Relaxed structures: SrCd

In SrCd, one Sr atom in 16 was replaced by K, Ca or Ba. All runs used one cell of 32 atoms, in which the atoms and the lattice relaxed.

K substituting for Sr in SrCd (Pm-3m), 1 in 16, relaxed in r2SCAN (VASP):
{"group": "Fm-3m", "cell": {"a": 16.196}, "sites": [["Cd", "32f", 0.1249, 0.1249, 0.3751], ["Cd", "32f", 0.1276, 0.1276, 0.1276], ["K", "4a", 0, 0, 0], ["Sr", "4b", 0, 0, 0.5], ["Sr", "8c", 0.25, 0.25, 0.25], ["Sr", "24d", 0, 0.25, 0.25], ["Sr", "24e", 0, 0, 0.2491]]}

K substituting for Sr in SrCd (Pm-3m), 1 in 16, relaxed in PBEsol (Quantum ESPRESSO):
{"group": "Fm-3m", "cell": {"a": 15.925}, "sites": [["Cd", "32f", 0.125, 0.125, 0.375], ["Cd", "32f", 0.1276, 0.1276, 0.1276], ["K", "4a", 0, 0, 0], ["Sr", "4b", 0, 0, 0.5], ["Sr", "8c", 0.25, 0.25, 0.25], ["Sr", "24d", 0, 0.25, 0.25], ["Sr", "24e", 0, 0, 0.2491]]}

Ca substituting for Sr in SrCd (Pm-3m), 1 in 16, relaxed in r2SCAN (VASP):
{"group": "Fm-3m", "cell": {"a": 16.107}, "sites": [["Ca", "4a", 0, 0, 0], ["Cd", "32f", 0.1224, 0.1224, 0.1224], ["Cd", "32f", 0.1246, 0.1246, 0.3754], ["Sr", "4b", 0, 0, 0.5], ["Sr", "8c", 0.25, 0.25, 0.25], ["Sr", "24d", 0, 0.25, 0.25], ["Sr", "24e", 0, 0, 0.2491]]}

Ca substituting for Sr in SrCd (Pm-3m), 1 in 16, relaxed in PBEsol (Quantum ESPRESSO):
{"group": "Fm-3m", "cell": {"a": 15.849}, "sites": [["Ca", "4a", 0, 0, 0], ["Cd", "32f", 0.1224, 0.1224, 0.1224], ["Cd", "32f", 0.1247, 0.1247, 0.3753], ["Sr", "4b", 0, 0, 0.5], ["Sr", "8c", 0.25, 0.25, 0.25], ["Sr", "24d", 0, 0.25, 0.25], ["Sr", "24e", 0, 0, 0.2494]]}

Ba substituting for Sr in SrCd (Pm-3m), 1 in 16, relaxed in r2SCAN (VASP):
{"group": "Fm-3m", "cell": {"a": 16.208}, "sites": [["Ba", "4a", 0, 0, 0], ["Cd", "32f", 0.1251, 0.1251, 0.3749], ["Cd", "32f", 0.127, 0.127, 0.127], ["Sr", "4b", 0, 0, 0.5], ["Sr", "8c", 0.25, 0.25, 0.25], ["Sr", "24d", 0, 0.25, 0.25], ["Sr", "24e", 0, 0, 0.2511]]}

Ba substituting for Sr in SrCd (Pm-3m), 1 in 16, relaxed in PBEsol (Quantum ESPRESSO):
{"group": "Fm-3m", "cell": {"a": 15.943}, "sites": [["Ba", "4a", 0, 0, 0], ["Cd", "32f", 0.1251, 0.1251, 0.3749], ["Cd", "32f", 0.1269, 0.1269, 0.1269], ["Sr", "4b", 0, 0, 0.5], ["Sr", "8c", 0.25, 0.25, 0.25], ["Sr", "24d", 0, 0.25, 0.25], ["Sr", "24e", 0, 0, 0.2507]]}
